WMoTe4 (C2/m)

The starting structure is that of MoTe2 (P6_3/mmc), with 1/2 of the Mo replaced by W in one ordered arrangement.

How was it computed?
The geometry is from rev-vdW-DF2 (VASP, 450 eV cutoff) under symmetry constraints. Single-point runs followed with the hybrid PBE0@PBE (GPAW).

Computing times, on virtual CPUs of a shared server
Method | k-points | One run
rev-vdW-DF2 (VASP) | 7×5×7 | not given
PBE0@PBE (GPAW) | 4×3×4 | 22 min on 8 CPUs
One run is the wall time to compute the 12-atom cell from scratch, at fixed geometry with those k-points, plus any analysis of its bands, orbitals and charges, which differs between methods.

The PBE0@PBE k-mesh misses a band edge, which was reached by a step of 0.25 eV along the rev-vdW-DF2 bands. Spin-orbit coupling is left out of the properties listed below, though the crystal holds Te and W.

Where are the atoms?
The crystal is monoclinic (C2/m). Its primitive cell in fractional coordinates:
a, b, c = 3.536, 6.124, 14.517 Å; α, β, γ = 102.18°, 97°, 90°
Mo 0.125 0.4575 0.25
Mo 0.875 0.5425 0.75
Te 0.9395 0.2735 0.879
Te 0.1896 0.8556 0.3791
Te 0.0605 0.7265 0.121
Te 0.8104 0.1444 0.6209
Te 0.4396 0.7726 0.8792
Te 0.6896 0.3568 0.3792
Te 0.5604 0.2274 0.1208
Te 0.3104 0.6432 0.6208
W 0.625 0.9591 0.25
W 0.375 0.0409 0.75

What does the calculation predict?
Method | Band gap (eV) | Formation energy (eV/atom) | Volume per atom (Å³)
rev-vdW-DF2 | 0.76 | −0.156 | 25.41
PBE0@PBE | 1.76 | n/a | n/a

In rev-vdW-DF2 the gap is indirect; the valence edge is mainly Mo d and W d; the conduction edge is mainly Mo d and W d.